Relaxed structures: MgRu2Ge2

In MgRu2Ge2, one Mg atom in 5 was replaced by Li, Mn or Pb. All runs used one cell of 25 atoms, in which the atoms and the lattice relaxed.

Li substituting for Mg in MgRu2Ge2 (I4/mmm), 1 in 5, relaxed in r2SCAN:
{"group": "I4/m", "cell": {"a": 9.353, "c": 9.679}, "sites": [["Ge", "4e", 0, 0, 0.3746], ["Ge", "16i", 0.0967, 0.7038, 0.1267], ["Li", "2a", 0, 0, 0], ["Mg", "8h", 0.0968, 0.7018, 0.5], ["Ru", "4d", 0, 0.5, 0.25], ["Ru", "16i", 0.1015, 0.2013, 0.2553]]}

Li substituting for Mg in MgRu2Ge2 (I4/mmm), 1 in 5, relaxed in PBEsol:
{"group": "I4/m", "cell": {"a": 9.307, "c": 9.674}, "sites": [["Ge", "4e", 0, 0, 0.3754], ["Ge", "16i", 0.0962, 0.7043, 0.126], ["Li", "2a", 0, 0, 0], ["Mg", "8h", 0.0963, 0.7019, 0.5], ["Ru", "4d", 0, 0.5, 0.25], ["Ru", "16i", 0.1017, 0.2013, 0.2558]]}

Mn substituting for Mg in MgRu2Ge2 (I4/mmm), 1 in 5, spin-polarized, relaxed in r2SCAN:
{"group": "I4/m", "cell": {"a": 9.411, "c": 9.53}, "sites": [["Ge", "4e", 0, 0, 0.372], ["Ge", "16i", 0.1006, 0.6997, 0.1275], ["Mg", "8h", 0.1004, 0.7001, 0.5], ["Mn", "2a", 0, 0, 0], ["Ru", "4d", 0, 0.5, 0.25], ["Ru", "16i", 0.0996, 0.1996, 0.2487]]}

Mn substituting for Mg in MgRu2Ge2 (I4/mmm), 1 in 5, spin-polarized, relaxed in PBEsol:
{"group": "I4/m", "cell": {"a": 9.36, "c": 9.519}, "sites": [["Ge", "4e", 0, 0, 0.3728], ["Ge", "16i", 0.1002, 0.7003, 0.1268], ["Mg", "8h", 0.1002, 0.7, 0.5], ["Mn", "2a", 0, 0, 0], ["Ru", "4d", 0, 0.5, 0.25], ["Ru", "16i", 0.0997, 0.1997, 0.2491]]}

Pb substituting for Mg in MgRu2Ge2 (I4/mmm), 1 in 5, relaxed in r2SCAN:
{"group": "I4/m", "cell": {"a": 9.517, "c": 9.481}, "sites": [["Ge", "4e", 0, 0, 0.3701], ["Ge", "16i", 0.1029, 0.6958, 0.1298], ["Mg", "8h", 0.1028, 0.701, 0.5], ["Pb", "2a", 0, 0, 0], ["Ru", "4d", 0, 0.5, 0.25], ["Ru", "16i", 0.0992, 0.2001, 0.2461]]}

Pb substituting for Mg in MgRu2Ge2 (I4/mmm), 1 in 5, relaxed in PBEsol:
{"group": "I4/m", "cell": {"a": 9.479, "c": 9.452}, "sites": [["Ge", "4e", 0, 0, 0.3703], ["Ge", "16i", 0.103, 0.6959, 0.1293], ["Mg", "8h", 0.103, 0.7002, 0.5], ["Pb", "2a", 0, 0, 0], ["Ru", "4d", 0, 0.5, 0.25], ["Ru", "16i", 0.099, 0.2, 0.2457]]}
